Relaxed structures: Ga3Al4As4Sb3

In Ga3Al4As4Sb3, every Al atom was replaced by B or In. Each began in the structure of Ga3Al4As4Sb3, and the atoms and the lattice relaxed within its symmetry.

Ga3Al4As4Sb3 (R3m), relaxed in PBEsol (VASP):
{"group": "R3m", "cell": {"a": 4.151, "c": 71.271}, "sites": [["Al", "3a", 0, 0, 0.2848], ["Al", "3a", 0, 0, 0.4261], ["Al", "3a", 0, 0, 0.7141], ["Al", "3a", 0, 0, 0.8554], ["As", "3a", 0, 0, 0.037], ["As", "3a", 0, 0, 0.1783], ["As", "3a", 0, 0, 0.6076], ["As", "3a", 0, 0, 0.7488], ["Ga", "3a", 0, 0, 0.0025], ["Ga", "3a", 0, 0, 0.1438], ["Ga", "3a", 0, 0, 0.5732], ["Sb", "3a", 0, 0, 0.3222], ["Sb", "3a", 0, 0, 0.4635], ["Sb", "3a", 0, 0, 0.8928]]}

Ga3B4As4Sb3 (R3m), unstable to distortion according to a learned potential, relaxed in PBEsol (VASP):
{"group": "R3m", "cell": {"a": 3.3, "c": 83.498}, "sites": [["As", "3a", 0, 0, 0.2548], ["As", "3a", 0, 0, 0.3876], ["As", "3a", 0, 0, 0.8206], ["As", "3a", 0, 0, 0.9548], ["B", "3a", 0, 0, 0.1461], ["B", "3a", 0, 0, 0.2798], ["B", "3a", 0, 0, 0.5799], ["B", "3a", 0, 0, 0.7132], ["Ga", "3a", 0, 0, 0.4194], ["Ga", "3a", 0, 0, 0.8525], ["Ga", "3a", 0, 0, 0.986], ["Sb", "3a", 0, 0, 0.1179], ["Sb", "3a", 0, 0, 0.5523], ["Sb", "3a", 0, 0, 0.6851]]}

Ga3In4As4Sb3 (R3m), relaxed in PBEsol (VASP):
{"group": "R3m", "cell": {"a": 4.316, "c": 73.904}, "sites": [["As", "3a", 0, 0, 0.2511], ["As", "3a", 0, 0, 0.3939], ["As", "3a", 0, 0, 0.8225], ["As", "3a", 0, 0, 0.9653], ["Ga", "3a", 0, 0, 0.4271], ["Ga", "3a", 0, 0, 0.8557], ["Ga", "3a", 0, 0, 0.9985], ["In", "3a", 0, 0, 0.1439], ["In", "3a", 0, 0, 0.2868], ["In", "3a", 0, 0, 0.5726], ["In", "3a", 0, 0, 0.7153], ["Sb", "3a", 0, 0, 0.1057], ["Sb", "3a", 0, 0, 0.5343], ["Sb", "3a", 0, 0, 0.6771]]}
